Relaxed structures: Ag7In3

The amount of Sn in Ag7In3 was varied, by putting it in place of one In atom (site 3 of 3) in cells of 30 and 20 atoms. In each cell the atoms and the lattice relaxed.

Ag7In3 (P3m1), relaxed in PBE+D3(BJ) (VASP):
{"group": "P3m1", "cell": {"a": 2.996, "c": 24.627}, "sites": [["Ag", "1a", 0, 0, 0.3449], ["Ag", "1a", 0, 0, 0.5319], ["Ag", "1a", 0, 0, 0.9605], ["Ag", "1c", "2/3", "1/3", 0.0538], ["Ag", "1c", "2/3", "1/3", 0.2517], ["Ag", "1c", "2/3", "1/3", 0.4383], ["Ag", "1c", "2/3", "1/3", 0.867], ["In", "1a", 0, 0, 0.1527], ["In", "1a", 0, 0, 0.7643], ["In", "1c", "2/3", "1/3", 0.635]]}

Sn substituting for In (site 3 of 3) in Ag7In3 (P3m1), 11.1% Sn, relaxed in PBE+D3(BJ) (VASP):
{"group": "P31m", "cell": {"a": 5.211, "c": 24.563}, "sites": [["Ag", "1a", 0, 0, 0.3452], ["Ag", "1a", 0, 0, 0.5306], ["Ag", "1a", 0, 0, 0.9614], ["Ag", "2b", "1/3", "2/3", 0.345], ["Ag", "2b", "1/3", "2/3", 0.532], ["Ag", "2b", "1/3", "2/3", 0.9626], ["Ag", "3c", 0, 0.6548, 0.8684], ["Ag", "3c", 0, 0.6654, 0.4381], ["Ag", "3c", 0, 0.667, 0.2518], ["Ag", "3c", 0, 0.6677, 0.0552], ["In", "1a", 0, 0, 0.1538], ["In", "2b", "1/3", "2/3", 0.1534], ["In", "2b", "1/3", "2/3", 0.752], ["In", "3c", 0, 0.6684, 0.6337], ["Sn", "1a", 0, 0, 0.7773]]}

Sn substituting for In (site 3 of 3) in Ag7In3 (P3m1), 16.7% Sn, relaxed in PBE+D3(BJ) (VASP):
20
Lattice="0 1.5086 -2.6129 0 1.5086 2.6129 48.7672 0 0" pbc="T T T"
Ag 1.296 1.509 -0.871
Ag 6.121 1.509 -0.871
Ag 10.679 1.509 -0.871
In 15.491 1.509 -0.871
Ag 21.148 1.509 -0.871
Ag 25.708 1.509 -0.871
Ag 30.536 1.509 -0.871
Ag 35.093 1.509 -0.871
In 39.892 1.509 -0.871
Ag 45.499 1.509 -0.871
In 3.707 0 0
Ag 8.396 0 0
Ag 12.967 0 0
Sn 18.621 0 0
Ag 23.432 0 0
In 28.121 0 0
Ag 32.811 0 0
Ag 37.378 0 0
In 42.993 0 0
Ag 47.783 0 0
